Relaxed structures: Zr2Ti4CrN7

The amount of V in Zr2Ti4CrN7 was varied, by putting it in place of one Ti atom (site 2 of 2) in cells of 70, 28 and 14 atoms. In each cell the atoms and the lattice relaxed.

V substituting for Ti (site 2 of 2) in Zr2Ti4CrN7 (I4/mmm), 5% V, spin-polarized, not the ground state, relaxed in PBEsol (doubtful):
{"group": "I4", "cell": {"a": 6.845, "c": 29.98}, "sites": [["Cr", "2a", 0, 0, 0.2001], ["Cr", "8c", 0.1003, 0.3001, 0.7], ["N", "2a", 0, 0, 0.1325], ["N", "2a", 0, 0, 0.2676], ["N", "2a", 0, 0, 0.4156], ["N", "2a", 0, 0, 0.559], ["N", "2a", 0, 0, 0.7], ["N", "2a", 0, 0, 0.8412], ["N", "2a", 0, 0, 0.9846], ["N", "8c", 0.0998, 0.3002, 0.4846], ["N", "8c", 0.1, 0.3001, 0.2], ["N", "8c", 0.1, 0.3003, 0.0587], ["N", "8c", 0.1, 0.3001, 0.3413], ["N", "8c", 0.1, 0.3006, 0.9154], ["N", "8c", 0.1001, 0.3001, 0.6325], ["N", "8c", 0.1001, 0.3002, 0.7675], ["Ti", "2a", 0, 0, 0.6348], ["Ti", "2a", 0, 0, 0.7654], ["Ti", "2a", 0, 0, 0.9167], ["Ti", "8c", 0.0998, 0.2983, 0.4168], ["Ti", "8c", 0.1004, 0.3, 0.1346], ["Ti", "8c", 0.1005, 0.3004, 0.2653], ["Ti", "8c", 0.1059, 0.3013, 0.9835], ["V", "2a", 0, 0, 0.4833], ["Zr", "2a", 0, 0, 0.058], ["Zr", "2a", 0, 0, 0.3415], ["Zr", "8c", 0.0999, 0.2994, 0.558], ["Zr", "8c", 0.1003, 0.3, 0.8418]]}

V substituting for Ti (site 2 of 2) in Zr2Ti4CrN7 (I4/mmm), 12.5% V, spin-polarized, not the ground state, relaxed in PBEsol:
28
Lattice="3.0577 3.0577 0 3.0577 -3.0577 0 -1.5288 -1.5288 -14.9779" pbc="T T T"
Cr 1.529 1.529 -14.974
N 1.529 -1.529 -12.956
Ti 0 0 -13.022
Ti 3.058 0 -13.022
N 1.529 1.529 -12.95
Zr 1.529 -1.529 -10.72
N 0 0 -10.735
N 3.058 0 -10.737
Zr 1.529 1.529 -10.731
N 1.529 -1.529 -8.516
Ti 0 0 -8.469
Ti 3.058 0 -8.471
N 1.529 1.529 -8.517
Ti 1.529 -1.529 -6.482
N 0 0 -6.453
N 3.058 0 -6.453
V 1.529 1.529 -6.493
Zr 0 0 -4.27
Zr 3.058 0 -4.268
N 1.529 -1.529 -4.241
N 1.529 1.529 -4.232
Ti 1.529 -1.529 -1.969
N 0 0 -2.029
N 3.058 0 -2.031
Ti 1.529 1.529 -1.956
N 1.529 -1.529 -0.005
Cr 3.058 0 -0.006
N 1.529 1.529 -0.003

V substituting for Ti (site 2 of 2) in Zr2Ti4CrN7 (I4/mmm), 12.5% V, spin-polarized, not the ground state, relaxed in r2SCAN (doubtful):
28
Lattice="3.0897 3.0897 0 3.0898 -3.0898 0 -1.5449 -1.5449 -15.1147" pbc="T T T"
N 1.545 -1.545 -13.064
Ti 0 0 -13.139
Ti 3.09 0 -13.137
N 1.545 1.545 -13.064
Zr 1.545 -1.545 -10.805
N 0 0 -10.844
N 3.09 0 -10.843
Zr 1.545 1.545 -10.828
N 1.545 -1.545 -8.601
N 1.545 1.545 -8.606
Ti 0 0 -8.529
Ti 3.09 0 -8.53
Ti 1.545 -1.545 -6.558
N 0 0 -6.512
N 3.09 0 -6.512
V 1.545 1.545 -6.521
N 1.545 -1.545 -4.268
Zr 0 0 -4.324
Zr 3.09 0 -4.325
N 1.545 1.545 -4.256
N 0 0 -2.059
N 3.09 0 -2.06
Ti 1.545 -1.545 -1.987
Ti 1.545 1.545 -1.986
N 1.545 -1.545 -0.007
Cr 0 0 -0.001
Cr 3.09 0 -0.006
N 1.545 1.545 -0.004

V substituting for Ti (site 2 of 2) in Zr2Ti4CrN7 (I4/mmm), 25% V, spin-polarized, not the ground state, relaxed in PBEsol:
14
Lattice="0 -3.0534 0 -3.0534 0 0 1.5267 -1.5267 -14.9462" pbc="T T T"
Ti 0 -3.053 -12.993
N -1.527 -1.527 -12.922
N 0 -3.053 -10.707
Zr -1.527 -1.527 -10.7
N -1.527 -1.527 -8.491
Ti 0 -3.053 -8.428
V -1.527 -1.527 -6.48
N 0 -3.053 -6.441
Zr 0 -3.053 -4.282
N -1.527 -1.527 -4.231
N 0 -3.053 -2.033
Ti -1.527 -1.527 -1.961
N -1.527 -1.527 -0.006
Cr 0 0 -0.002

V substituting for Ti (site 2 of 2) in Zr2Ti4CrN7 (I4/mmm), 25% V, spin-polarized, not the ground state, relaxed in r2SCAN (doubtful):
14
Lattice="0 -3.0931 0 -3.0931 0 0 1.5465 -1.5465 -15.082" pbc="T T T"
Ti 0 -3.093 -13.11
N -1.547 -1.547 -13.035
N 0 -3.093 -10.816
Zr -1.547 -1.547 -10.794
N -1.547 -1.547 -8.58
Ti 0 -3.093 -8.486
N 0 -3.093 -6.505
V -1.547 -1.547 -6.513
Zr 0 -3.093 -4.338
N -1.547 -1.547 -4.253
N 0 -3.093 -2.06
Ti -1.547 -1.547 -1.987
Cr 0 -3.093 -0.006
N -1.547 -1.547 -0.01
